Relaxed structures: CaHgGe

The crystal structure of CaHgGe was changed from P63/mmc to P4/nmm, P63mc or Pnma. The composition was held, and the atoms and the lattice relaxed within each structure's symmetry.

CaHgGe (P4/nmm), relaxed in PBEsol (VASP):
{"group": "P4/nmm", "origin": 2, "cell": {"a": 4.436, "c": 7.159}, "sites": [["Ca", "2c", 0.25, 0.25, 0.6776], ["Ge", "2c", 0.25, 0.25, 0.2529], ["Hg", "2a", 0.25, 0.75, 0]]}

CaHgGe (P4/nmm), relaxed in LDA (GPAW):
{"group": "P4/nmm", "origin": 2, "cell": {"a": 4.372, "c": 7.085}, "sites": [["Ca", "2c", 0.25, 0.25, 0.6765], ["Ge", "2c", 0.25, 0.25, 0.2544], ["Hg", "2a", 0.25, 0.75, 0]]}

CaHgGe (P63mc), relaxed in PBEsol (VASP):
{"group": "P6_3mc", "cell": {"a": 4.579, "c": 7.471}, "sites": [["Ca", "2a", 0, 0, 0.4953], ["Ge", "2b", "1/3", "2/3", 0.7985], ["Hg", "2b", "1/3", "2/3", 0.2079]]}

CaHgGe (P63mc), relaxed in LDA (GPAW):
{"group": "P6_3mc", "cell": {"a": 4.528, "c": 7.355}, "sites": [["Ca", "2a", 0, 0, 0.4951], ["Ge", "2b", "1/3", "2/3", 0.7994], ["Hg", "2b", "1/3", "2/3", 0.2073]]}

CaHgGe (Pnma), relaxed in PBEsol (VASP):
{"group": "Pnma", "cell": {"a": 7.377, "b": 4.467, "c": 8.228}, "sites": [["Ca", "4c", 0.0125, 0.25, 0.8055], ["Ge", "4c", 0.2292, 0.75, 0.6046], ["Hg", "4c", 0.1684, 0.25, 0.4244]]}

CaHgGe (Pnma), relaxed in LDA (GPAW):
{"group": "Pnma", "cell": {"a": 7.276, "b": 4.419, "c": 8.116}, "sites": [["Ca", "4c", 0.012, 0.25, 0.8056], ["Ge", "4c", 0.2288, 0.75, 0.6043], ["Hg", "4c", 0.1692, 0.25, 0.4244]]}
